Relaxed structures: Mg2Cd5Te7

Biaxial strain was applied to Mg2Cd5Te7 in the (0001) plane. Positive strain is tensile. Indices refer to the conventional cell of the ordered crystal (R3m). On the cubic axes of the simpler crystal in which Mg and Cd aren't told apart, (0001) is of the type {111}. The atoms and the rest of the lattice relaxed, so that the only stress is the imposed one.

Mg2Cd5Te7 (R3m), +0.75% biaxial strain in the (0001) plane, relaxed in HSE06 (VASP):
{"group": "R3m", "cell": {"a": 4.657, "c": 78.633}, "sites": [["Cd", "3a", 0, 0, 0.0004], ["Cd", "3a", 0, 0, 0.143], ["Cd", "3a", 0, 0, 0.2856], ["Cd", "3a", 0, 0, 0.4283], ["Cd", "3a", 0, 0, 0.5709], ["Mg", "3a", 0, 0, 0.7141], ["Mg", "3a", 0, 0, 0.8567], ["Te", "3a", 0, 0, 0.0366], ["Te", "3a", 0, 0, 0.1792], ["Te", "3a", 0, 0, 0.3218], ["Te", "3a", 0, 0, 0.4644], ["Te", "3a", 0, 0, 0.6071], ["Te", "3a", 0, 0, 0.7497], ["Te", "3a", 0, 0, 0.8923]]}

Mg2Cd5Te7 (R3m), +0.75% biaxial strain in the (0001) plane, relaxed in PBEsol (VASP):
{"group": "R3m", "cell": {"a": 4.62, "c": 77.887}, "sites": [["Cd", "3a", 0, 0, 0.4289], ["Cd", "3a", 0, 0, 0.5717], ["Cd", "3a", 0, 0, 0.7144], ["Cd", "3a", 0, 0, 0.8571], ["Cd", "3a", 0, 0, 0.9998], ["Mg", "3a", 0, 0, 0.1433], ["Mg", "3a", 0, 0, 0.286], ["Te", "3a", 0, 0, 0.1074], ["Te", "3a", 0, 0, 0.2502], ["Te", "3a", 0, 0, 0.3928], ["Te", "3a", 0, 0, 0.5356], ["Te", "3a", 0, 0, 0.6783], ["Te", "3a", 0, 0, 0.8209], ["Te", "3a", 0, 0, 0.9636]]}

Mg2Cd5Te7 (R3m), +0.75% biaxial strain in the (0001) plane, relaxed in r2SCAN (VASP):
{"group": "R3m", "cell": {"a": 4.656, "c": 78.574}, "sites": [["Cd", "3a", 0, 0, 0.0004], ["Cd", "3a", 0, 0, 0.143], ["Cd", "3a", 0, 0, 0.2856], ["Cd", "3a", 0, 0, 0.4283], ["Cd", "3a", 0, 0, 0.5709], ["Mg", "3a", 0, 0, 0.714], ["Mg", "3a", 0, 0, 0.8567], ["Te", "3a", 0, 0, 0.0366], ["Te", "3a", 0, 0, 0.1793], ["Te", "3a", 0, 0, 0.3218], ["Te", "3a", 0, 0, 0.4644], ["Te", "3a", 0, 0, 0.6071], ["Te", "3a", 0, 0, 0.7496], ["Te", "3a", 0, 0, 0.8923]]}

Mg2Cd5Te7 (R3m), +1.5% biaxial strain in the (0001) plane, relaxed in HSE06 (VASP):
{"group": "R3m", "cell": {"a": 4.692, "c": 78.187}, "sites": [["Cd", "3a", 0, 0, 0.4292], ["Cd", "3a", 0, 0, 0.5718], ["Cd", "3a", 0, 0, 0.7145], ["Cd", "3a", 0, 0, 0.8571], ["Cd", "3a", 0, 0, 0.9997], ["Mg", "3a", 0, 0, 0.1434], ["Mg", "3a", 0, 0, 0.286], ["Te", "3a", 0, 0, 0.1076], ["Te", "3a", 0, 0, 0.2502], ["Te", "3a", 0, 0, 0.3928], ["Te", "3a", 0, 0, 0.5355], ["Te", "3a", 0, 0, 0.6781], ["Te", "3a", 0, 0, 0.8206], ["Te", "3a", 0, 0, 0.9633]]}

Mg2Cd5Te7 (R3m), +1.5% biaxial strain in the (0001) plane, relaxed in PBEsol (VASP):
{"group": "R3m", "cell": {"a": 4.654, "c": 77.393}, "sites": [["Cd", "3a", 0, 0, 0.4291], ["Cd", "3a", 0, 0, 0.5718], ["Cd", "3a", 0, 0, 0.7146], ["Cd", "3a", 0, 0, 0.8572], ["Cd", "3a", 0, 0, 0.9999], ["Mg", "3a", 0, 0, 0.1434], ["Mg", "3a", 0, 0, 0.2861], ["Te", "3a", 0, 0, 0.1073], ["Te", "3a", 0, 0, 0.25], ["Te", "3a", 0, 0, 0.3927], ["Te", "3a", 0, 0, 0.5354], ["Te", "3a", 0, 0, 0.6782], ["Te", "3a", 0, 0, 0.8207], ["Te", "3a", 0, 0, 0.9635]]}

Mg2Cd5Te7 (R3m), +1.5% biaxial strain in the (0001) plane, relaxed in r2SCAN (VASP):
{"group": "R3m", "cell": {"a": 4.691, "c": 78.108}, "sites": [["Cd", "3a", 0, 0, 0.4292], ["Cd", "3a", 0, 0, 0.5719], ["Cd", "3a", 0, 0, 0.7146], ["Cd", "3a", 0, 0, 0.8571], ["Cd", "3a", 0, 0, 0.9998], ["Mg", "3a", 0, 0, 0.1434], ["Mg", "3a", 0, 0, 0.2861], ["Te", "3a", 0, 0, 0.1076], ["Te", "3a", 0, 0, 0.2503], ["Te", "3a", 0, 0, 0.3928], ["Te", "3a", 0, 0, 0.5355], ["Te", "3a", 0, 0, 0.6781], ["Te", "3a", 0, 0, 0.8206], ["Te", "3a", 0, 0, 0.9633]]}

Mg2Cd5Te7 (R3m), +2.25% biaxial strain in the (0001) plane, relaxed in HSE06 (VASP):
{"group": "R3m", "cell": {"a": 4.726, "c": 77.742}, "sites": [["Cd", "3a", 0, 0, 0.4293], ["Cd", "3a", 0, 0, 0.572], ["Cd", "3a", 0, 0, 0.7147], ["Cd", "3a", 0, 0, 0.8572], ["Cd", "3a", 0, 0, 0.9998], ["Mg", "3a", 0, 0, 0.1435], ["Mg", "3a", 0, 0, 0.2861], ["Te", "3a", 0, 0, 0.1075], ["Te", "3a", 0, 0, 0.2501], ["Te", "3a", 0, 0, 0.3927], ["Te", "3a", 0, 0, 0.5354], ["Te", "3a", 0, 0, 0.678], ["Te", "3a", 0, 0, 0.8205], ["Te", "3a", 0, 0, 0.9631]]}

Mg2Cd5Te7 (R3m), +2.25% biaxial strain in the (0001) plane, relaxed in PBEsol (VASP):
{"group": "R3m", "cell": {"a": 4.689, "c": 76.915}, "sites": [["Cd", "3a", 0, 0, 0.1427], ["Cd", "3a", 0, 0, 0.2853], ["Cd", "3a", 0, 0, 0.4281], ["Cd", "3a", 0, 0, 0.5708], ["Cd", "3a", 0, 0, 0], ["Mg", "3a", 0, 0, 0.7138], ["Mg", "3a", 0, 0, 0.8565], ["Te", "3a", 0, 0, 0.0367], ["Te", "3a", 0, 0, 0.1794], ["Te", "3a", 0, 0, 0.3219], ["Te", "3a", 0, 0, 0.4647], ["Te", "3a", 0, 0, 0.6074], ["Te", "3a", 0, 0, 0.7501], ["Te", "3a", 0, 0, 0.8928]]}

Mg2Cd5Te7 (R3m), +2.25% biaxial strain in the (0001) plane, relaxed in r2SCAN (VASP):
{"group": "R3m", "cell": {"a": 4.725, "c": 77.649}, "sites": [["Cd", "3a", 0, 0, 0.0001], ["Cd", "3a", 0, 0, 0.1428], ["Cd", "3a", 0, 0, 0.2853], ["Cd", "3a", 0, 0, 0.428], ["Cd", "3a", 0, 0, 0.5707], ["Mg", "3a", 0, 0, 0.7138], ["Mg", "3a", 0, 0, 0.8565], ["Te", "3a", 0, 0, 0.0369], ["Te", "3a", 0, 0, 0.1795], ["Te", "3a", 0, 0, 0.322], ["Te", "3a", 0, 0, 0.4647], ["Te", "3a", 0, 0, 0.6073], ["Te", "3a", 0, 0, 0.7499], ["Te", "3a", 0, 0, 0.8925]]}

Mg2Cd5Te7 (R3m), +2.25% biaxial strain in the (0001) plane, other dimensions held, relaxed in HSE06 (VASP):
{"group": "R3m", "cell": {"a": 4.726, "c": 79.093}, "sites": [["Cd", "3a", 0, 0, 0.4291], ["Cd", "3a", 0, 0, 0.5718], ["Cd", "3a", 0, 0, 0.7145], ["Cd", "3a", 0, 0, 0.8571], ["Cd", "3a", 0, 0, 0.9997], ["Mg", "3a", 0, 0, 0.1433], ["Mg", "3a", 0, 0, 0.286], ["Te", "3a", 0, 0, 0.1076], ["Te", "3a", 0, 0, 0.2503], ["Te", "3a", 0, 0, 0.3929], ["Te", "3a", 0, 0, 0.5355], ["Te", "3a", 0, 0, 0.6782], ["Te", "3a", 0, 0, 0.8207], ["Te", "3a", 0, 0, 0.9634]]}

Mg2Cd5Te7 (R3m), +2.25% biaxial strain in the (0001) plane, other dimensions held, relaxed in PBEsol (VASP):
{"group": "R3m", "cell": {"a": 4.689, "c": 78.388}, "sites": [["Cd", "3a", 0, 0, 0.0001], ["Cd", "3a", 0, 0, 0.1428], ["Cd", "3a", 0, 0, 0.2855], ["Cd", "3a", 0, 0, 0.4283], ["Cd", "3a", 0, 0, 0.571], ["Mg", "3a", 0, 0, 0.714], ["Mg", "3a", 0, 0, 0.8567], ["Te", "3a", 0, 0, 0.0364], ["Te", "3a", 0, 0, 0.1791], ["Te", "3a", 0, 0, 0.3217], ["Te", "3a", 0, 0, 0.4645], ["Te", "3a", 0, 0, 0.6073], ["Te", "3a", 0, 0, 0.7499], ["Te", "3a", 0, 0, 0.8927]]}

Mg2Cd5Te7 (R3m), +2.25% biaxial strain in the (0001) plane, other dimensions held, relaxed in r2SCAN (VASP):
{"group": "R3m", "cell": {"a": 4.725, "c": 79.063}, "sites": [["Cd", "3a", 0, 0, 0.0003], ["Cd", "3a", 0, 0, 0.1429], ["Cd", "3a", 0, 0, 0.2855], ["Cd", "3a", 0, 0, 0.4282], ["Cd", "3a", 0, 0, 0.5709], ["Mg", "3a", 0, 0, 0.714], ["Mg", "3a", 0, 0, 0.8567], ["Te", "3a", 0, 0, 0.0366], ["Te", "3a", 0, 0, 0.1793], ["Te", "3a", 0, 0, 0.3218], ["Te", "3a", 0, 0, 0.4645], ["Te", "3a", 0, 0, 0.6072], ["Te", "3a", 0, 0, 0.7497], ["Te", "3a", 0, 0, 0.8924]]}
